Relaxed structures: SrTa2O6

Biaxial strain was applied to SrTa2O6 in the (100) plane. Positive strain is tensile. Indices refer to the conventional cell of the ordered crystal (C2/m). The atoms and the rest of the lattice relaxed, so that the only stress is the imposed one.

SrTa2O6 (C2/m), relaxed in HSE06 (VASP):
{"group": "C2/m", "cell": {"a": 10.016, "b": 3.865, "c": 7.585, "beta": 115.11}, "sites": [["O", "4i", 0.0139, 0, 0.6746], ["O", "4i", 0.1742, 0.5, 0.1425], ["O", "4i", 0.1998, 0.5, 0.5627], ["Sr", "2a", 0, 0, 0], ["Ta", "4i", 0.1757, 0, 0.6149]]}

SrTa2O6 (C2/m), relaxed in PBEsol (VASP):
{"group": "C2/m", "cell": {"a": 9.987, "b": 3.864, "c": 7.546, "beta": 115.21}, "sites": [["O", "4i", 0.0127, 0, 0.6758], ["O", "4i", 0.1725, 0.5, 0.1384], ["O", "4i", 0.1995, 0.5, 0.5633], ["Sr", "2a", 0, 0, 0], ["Ta", "4i", 0.1759, 0, 0.6157]]}

SrTa2O6 (C2/m), relaxed in BEEF-vdW (VASP):
{"group": "C2/m", "cell": {"a": 10.151, "b": 3.897, "c": 7.663, "beta": 114.87}, "sites": [["O", "4i", 0.015, 0, 0.6765], ["O", "4i", 0.175, 0.5, 0.141], ["O", "4i", 0.1987, 0.5, 0.563], ["Sr", "2a", 0, 0, 0], ["Ta", "4i", 0.1759, 0, 0.6173]]}

SrTa2O6 (C2/m), +0.5% biaxial strain in the (100) plane, relaxed in HSE06 (VASP):
{"group": "C2/m", "cell": {"a": 9.989, "b": 3.885, "c": 7.623, "beta": 115.19}, "sites": [["O", "4i", 0.0141, 0, 0.6741], ["O", "4i", 0.1733, 0.5, 0.144], ["O", "4i", 0.2, 0.5, 0.5631], ["Sr", "2a", 0, 0, 0], ["Ta", "4i", 0.1762, 0, 0.6141]]}

SrTa2O6 (C2/m), +0.5% biaxial strain in the (100) plane, relaxed in PBEsol (VASP):
{"group": "C2/m", "cell": {"a": 9.958, "b": 3.883, "c": 7.584, "beta": 115.27}, "sites": [["O", "4i", 0.013, 0, 0.6754], ["O", "4i", 0.1716, 0.5, 0.1401], ["O", "4i", 0.1996, 0.5, 0.5637], ["Sr", "2a", 0, 0, 0], ["Ta", "4i", 0.1763, 0, 0.6148]]}

SrTa2O6 (C2/m), +0.5% biaxial strain in the (100) plane, relaxed in r2SCAN (VASP):
{"group": "C2/m", "cell": {"a": 9.977, "b": 3.889, "c": 7.609, "beta": 114.92}, "sites": [["O", "4i", 0.0129, 0, 0.6747], ["O", "4i", 0.1734, 0.5, 0.1409], ["O", "4i", 0.1995, 0.5, 0.5638], ["Sr", "2a", 0, 0, 0], ["Ta", "4i", 0.1765, 0, 0.6161]]}

SrTa2O6 (C2/m), +0.5% biaxial strain in the (100) plane, relaxed in BEEF-vdW (VASP):
{"group": "C2/m", "cell": {"a": 10.121, "b": 3.916, "c": 7.701, "beta": 114.92}, "sites": [["O", "4i", 0.0152, 0, 0.6759], ["O", "4i", 0.1742, 0.5, 0.1424], ["O", "4i", 0.199, 0.5, 0.5635], ["Sr", "2a", 0, 0, 0], ["Ta", "4i", 0.1764, 0, 0.6166]]}

SrTa2O6 (C2/m), +1% biaxial strain in the (100) plane, relaxed in HSE06 (VASP):
{"group": "C2/m", "cell": {"a": 9.964, "b": 3.904, "c": 7.661, "beta": 115.29}, "sites": [["O", "4i", 0.0145, 0, 0.6736], ["O", "4i", 0.1724, 0.5, 0.1456], ["O", "4i", 0.2001, 0.5, 0.5635], ["Sr", "2a", 0, 0, 0], ["Ta", "4i", 0.1766, 0, 0.6134]]}

SrTa2O6 (C2/m), +1% biaxial strain in the (100) plane, relaxed in PBEsol (VASP):
{"group": "C2/m", "cell": {"a": 9.932, "b": 3.902, "c": 7.621, "beta": 115.35}, "sites": [["O", "4i", 0.0133, 0, 0.6749], ["O", "4i", 0.1707, 0.5, 0.1417], ["O", "4i", 0.1997, 0.5, 0.5641], ["Sr", "2a", 0, 0, 0], ["Ta", "4i", 0.1768, 0, 0.614]]}

SrTa2O6 (C2/m), +1% biaxial strain in the (100) plane, relaxed in r2SCAN (VASP):
{"group": "C2/m", "cell": {"a": 9.95, "b": 3.909, "c": 7.647, "beta": 115.0}, "sites": [["O", "4i", 0.0132, 0, 0.6742], ["O", "4i", 0.1725, 0.5, 0.1425], ["O", "4i", 0.1997, 0.5, 0.5642], ["Sr", "2a", 0, 0, 0], ["Ta", "4i", 0.1769, 0, 0.6153]]}

SrTa2O6 (C2/m), +1% biaxial strain in the (100) plane, relaxed in BEEF-vdW (VASP):
{"group": "C2/m", "cell": {"a": 10.093, "b": 3.936, "c": 7.74, "beta": 114.99}, "sites": [["O", "4i", 0.0155, 0, 0.6754], ["O", "4i", 0.1734, 0.5, 0.1439], ["O", "4i", 0.1992, 0.5, 0.5639], ["Sr", "2a", 0, 0, 0], ["Ta", "4i", 0.1769, 0, 0.6159]]}

SrTa2O6 (C2/m), +1.5% biaxial strain in the (100) plane, relaxed in HSE06 (VASP):
{"group": "C2/m", "cell": {"a": 9.941, "b": 3.923, "c": 7.699, "beta": 115.4}, "sites": [["O", "4i", 0.0148, 0, 0.673], ["O", "4i", 0.1715, 0.5, 0.147], ["O", "4i", 0.2003, 0.5, 0.5639], ["Sr", "2a", 0, 0, 0], ["Ta", "4i", 0.1771, 0, 0.6126]]}

SrTa2O6 (C2/m), +1.5% biaxial strain in the (100) plane, relaxed in PBEsol (VASP):
{"group": "C2/m", "cell": {"a": 9.907, "b": 3.922, "c": 7.659, "beta": 115.45}, "sites": [["O", "4i", 0.0137, 0, 0.6744], ["O", "4i", 0.1697, 0.5, 0.1432], ["O", "4i", 0.1998, 0.5, 0.5645], ["Sr", "2a", 0, 0, 0], ["Ta", "4i", 0.1772, 0, 0.6132]]}

SrTa2O6 (C2/m), +1.5% biaxial strain in the (100) plane, relaxed in r2SCAN (VASP):
{"group": "C2/m", "cell": {"a": 9.925, "b": 3.928, "c": 7.685, "beta": 115.1}, "sites": [["O", "4i", 0.0136, 0, 0.6737], ["O", "4i", 0.1715, 0.5, 0.144], ["O", "4i", 0.1998, 0.5, 0.5646], ["Sr", "2a", 0, 0, 0], ["Ta", "4i", 0.1774, 0, 0.6145]]}

SrTa2O6 (C2/m), +1.5% biaxial strain in the (100) plane, relaxed in BEEF-vdW (VASP):
{"group": "C2/m", "cell": {"a": 10.067, "b": 3.955, "c": 7.778, "beta": 115.07}, "sites": [["O", "4i", 0.0158, 0, 0.6748], ["O", "4i", 0.1726, 0.5, 0.1453], ["O", "4i", 0.1994, 0.5, 0.5643], ["Sr", "2a", 0, 0, 0], ["Ta", "4i", 0.1773, 0, 0.6152]]}

SrTa2O6 (C2/m), +1.5% biaxial strain in the (100) plane, other dimensions held, relaxed in HSE06 (VASP):
{"group": "C2/m", "cell": {"a": 10.044, "b": 3.923, "c": 7.699, "beta": 115.45}, "sites": [["O", "4i", 0.0161, 0, 0.6734], ["O", "4i", 0.1722, 0.5, 0.1485], ["O", "4i", 0.2003, 0.5, 0.5631], ["Sr", "2a", 0, 0, 0], ["Ta", "4i", 0.1764, 0, 0.6119]]}

SrTa2O6 (C2/m), +1.5% biaxial strain in the (100) plane, other dimensions held, relaxed in PBEsol (VASP):
{"group": "C2/m", "cell": {"a": 10.014, "b": 3.922, "c": 7.659, "beta": 115.54}, "sites": [["O", "4i", 0.0151, 0, 0.6748], ["O", "4i", 0.1703, 0.5, 0.1449], ["O", "4i", 0.1999, 0.5, 0.5636], ["Sr", "2a", 0, 0, 0], ["Ta", "4i", 0.1765, 0, 0.6124]]}

SrTa2O6 (C2/m), +1.5% biaxial strain in the (100) plane, other dimensions held, relaxed in r2SCAN (VASP):
{"group": "C2/m", "cell": {"a": 10.034, "b": 3.928, "c": 7.685, "beta": 115.2}, "sites": [["O", "4i", 0.015, 0, 0.6742], ["O", "4i", 0.1721, 0.5, 0.1456], ["O", "4i", 0.1999, 0.5, 0.5638], ["Sr", "2a", 0, 0, 0], ["Ta", "4i", 0.1767, 0, 0.6137]]}

SrTa2O6 (C2/m), +1.5% biaxial strain in the (100) plane, other dimensions held, relaxed in BEEF-vdW (VASP):
{"group": "C2/m", "cell": {"a": 10.18, "b": 3.955, "c": 7.778, "beta": 115.2}, "sites": [["O", "4i", 0.0174, 0, 0.6754], ["O", "4i", 0.1731, 0.5, 0.1466], ["O", "4i", 0.1995, 0.5, 0.5635], ["Sr", "2a", 0, 0, 0], ["Ta", "4i", 0.1767, 0, 0.6145]]}
